Relaxed structures: Pt5SnSb

In Pt5SnSb, one Sb atom in 4 was replaced by Cd or Pb. All runs used one cell of 28 atoms, in which the atoms and the lattice relaxed.

Pt5SnSb (P4/mmm), relaxed in r2SCAN-L (VASP):
{"group": "P4/mmm", "cell": {"a": 4.045, "c": 7.699}, "sites": [["Pt", "1a", 0, 0, 0], ["Pt", "4i", 0, 0.5, 0.2653], ["Sb", "1b", 0, 0, 0.5], ["Sn", "1c", 0.5, 0.5, 0]]}

Cd substituting for Sb in Pt5SnSb (P4/mmm), 1 in 4, relaxed in r2SCAN (our DFT code):
{"group": "I4/mmm", "cell": {"a": 8.059, "c": 15.136}, "sites": [["Cd", "2a", 0, 0, 0], ["Pt", "4d", 0, 0.5, 0.25], ["Pt", "4e", 0, 0, 0.25], ["Pt", "16n", 0, 0.2495, 0.383], ["Pt", "16n", 0, 0.2507, 0.1206], ["Sb", "2b", 0, 0, 0.5], ["Sb", "4c", 0, 0.5, 0], ["Sn", "8f", 0.25, 0.25, 0.25]]}

Cd substituting for Sb in Pt5SnSb (P4/mmm), 1 in 4, relaxed in PBEsol (our DFT code):
{"group": "I4/mmm", "cell": {"a": 8.005, "c": 15.118}, "sites": [["Cd", "2a", 0, 0, 0], ["Pt", "4d", 0, 0.5, 0.25], ["Pt", "4e", 0, 0, 0.25], ["Pt", "16n", 0, 0.2496, 0.3827], ["Pt", "16n", 0, 0.2505, 0.1204], ["Sb", "2b", 0, 0, 0.5], ["Sb", "4c", 0, 0.5, 0], ["Sn", "8f", 0.25, 0.25, 0.25]]}

Cd substituting for Sb in Pt5SnSb (P4/mmm), 1 in 4, relaxed in r2SCAN-L (VASP):
{"group": "I4/mmm", "cell": {"a": 8.132, "c": 15.218}, "sites": [["Cd", "2a", 0, 0, 0], ["Pt", "4d", 0, 0.5, 0.25], ["Pt", "4e", 0, 0, 0.2501], ["Pt", "16n", 0, 0.2494, 0.3834], ["Pt", "16n", 0, 0.251, 0.1206], ["Sb", "2b", 0, 0, 0.5], ["Sb", "4c", 0, 0.5, 0], ["Sn", "8f", 0.25, 0.25, 0.25]]}

Pb substituting for Sb in Pt5SnSb (P4/mmm), 1 in 4, relaxed in r2SCAN (our DFT code):
{"group": "I4/mmm", "cell": {"a": 8.039, "c": 15.352}, "sites": [["Pb", "2a", 0, 0, 0], ["Pt", "4d", 0, 0.5, 0.25], ["Pt", "4e", 0, 0, 0.2517], ["Pt", "16n", 0, 0.2497, 0.3831], ["Pt", "16n", 0, 0.2522, 0.1217], ["Sb", "2b", 0, 0, 0.5], ["Sb", "4c", 0, 0.5, 0], ["Sn", "8f", 0.25, 0.25, 0.25]]}

Pb substituting for Sb in Pt5SnSb (P4/mmm), 1 in 4, relaxed in PBEsol (our DFT code):
{"group": "I4/mmm", "cell": {"a": 7.987, "c": 15.333}, "sites": [["Pb", "2a", 0, 0, 0], ["Pt", "4d", 0, 0.5, 0.25], ["Pt", "4e", 0, 0, 0.2517], ["Pt", "16n", 0, 0.2497, 0.3827], ["Pt", "16n", 0, 0.2521, 0.1217], ["Sb", "2b", 0, 0, 0.5], ["Sb", "4c", 0, 0.5, 0], ["Sn", "8f", 0.25, 0.25, 0.25]]}

Pb substituting for Sb in Pt5SnSb (P4/mmm), 1 in 4, relaxed in r2SCAN-L (VASP):
{"group": "I4/mmm", "cell": {"a": 8.108, "c": 15.448}, "sites": [["Pb", "2a", 0, 0, 0], ["Pt", "4d", 0, 0.5, 0.25], ["Pt", "4e", 0, 0, 0.2518], ["Pt", "16n", 0, 0.2496, 0.3834], ["Pt", "16n", 0, 0.2524, 0.1216], ["Sb", "2b", 0, 0, 0.5], ["Sb", "4c", 0, 0.5, 0], ["Sn", "8f", 0.25, 0.25, 0.25]]}
